Relaxed structures: InS

In InS, every In atom was replaced by Al or Ga. Each began in the structure of InS, and the atoms and the lattice relaxed within its symmetry.

InS (Pnnm), relaxed in SCAN+rVV10 (VASP):
{"group": "Pnnm", "cell": {"a": 4.621, "b": 10.583, "c": 3.937}, "sites": [["In", "4g", 0.1271, 0.1189, 0], ["S", "4g", 0.0301, 0.654, 0]]}

GaS (Pnnm), relaxed in SCAN+rVV10 (VASP):
{"group": "Pnnm", "cell": {"a": 5.257, "b": 9.258, "c": 3.636}, "sites": [["Ga", "4g", 0.0836, 0.123, 0], ["S", "4g", 0.1518, 0.6636, 0]]}
